Relaxed structures: Mn3Ni2AgP3

Biaxial strain was applied to Mn3Ni2AgP3 in the (001) plane. Positive strain is tensile. Indices refer to the conventional cell of the ordered crystal (Amm2). The atoms and the rest of the lattice relaxed, so that the only stress is the imposed one.

Mn3Ni2AgP3 (Amm2), -1.6% biaxial strain in the (001) plane, spin-polarized, relaxed in PBEsol (Quantum ESPRESSO):
{"group": "Amm2", "cell": {"a": 3.371, "b": 9.85, "c": 6.433}, "sites": [["Ag", "2b", 0.5, 0, 0.2702], ["Mn", "2a", 0, 0, 0.6128], ["Mn", "4d", 0, 0.2044, 0.1714], ["Ni", "4e", 0.5, 0.1318, 0.8697], ["P", "2a", 0, 0, 0.9759], ["P", "4e", 0.5, 0.1731, 0.5295]]}

Mn3Ni2AgP3 (Amm2), -0.8% biaxial strain in the (001) plane, spin-polarized, relaxed in PBEsol (Quantum ESPRESSO):
{"group": "Amm2", "cell": {"a": 3.398, "b": 9.93, "c": 6.356}, "sites": [["Ag", "2b", 0.5, 0, 0.2689], ["Mn", "2a", 0, 0, 0.6113], ["Mn", "4d", 0, 0.204, 0.175], ["Ni", "4e", 0.5, 0.1307, 0.8697], ["P", "2a", 0, 0, 0.9752], ["P", "4e", 0.5, 0.1743, 0.5276]]}

Mn3Ni2AgP3 (Amm2), +0.8% biaxial strain in the (001) plane, spin-polarized, relaxed in PBEsol (Quantum ESPRESSO):
{"group": "Amm2", "cell": {"a": 3.453, "b": 10.09, "c": 6.231}, "sites": [["Ag", "2b", 0.5, 0, 0.2675], ["Mn", "2a", 0, 0, 0.6093], ["Mn", "4d", 0, 0.2035, 0.1804], ["Ni", "4e", 0.5, 0.1292, 0.8695], ["P", "2a", 0, 0, 0.9745], ["P", "4e", 0.5, 0.1764, 0.5244]]}

Mn3Ni2AgP3 (Amm2), +1.6% biaxial strain in the (001) plane, spin-polarized, relaxed in PBEsol (Quantum ESPRESSO):
{"group": "Amm2", "cell": {"a": 3.481, "b": 10.17, "c": 6.18}, "sites": [["Ag", "2b", 0.5, 0, 0.2671], ["Mn", "2a", 0, 0, 0.6087], ["Mn", "4d", 0, 0.2033, 0.1824], ["Ni", "4e", 0.5, 0.1286, 0.8694], ["P", "2a", 0, 0, 0.9744], ["P", "4e", 0.5, 0.1773, 0.5231]]}

Mn3Ni2AgP3 (Amm2), +1.6% biaxial strain in the (001) plane, other dimensions held, spin-polarized, relaxed in PBEsol (Quantum ESPRESSO):
{"group": "Amm2", "cell": {"a": 3.481, "b": 10.17, "c": 6.289}, "sites": [["Ag", "2b", 0.5, 0, 0.2681], ["Mn", "2a", 0, 0, 0.6103], ["Mn", "4d", 0, 0.2035, 0.1794], ["Ni", "4e", 0.5, 0.1292, 0.8692], ["P", "2a", 0, 0, 0.9741], ["P", "4e", 0.5, 0.1767, 0.5252]]}
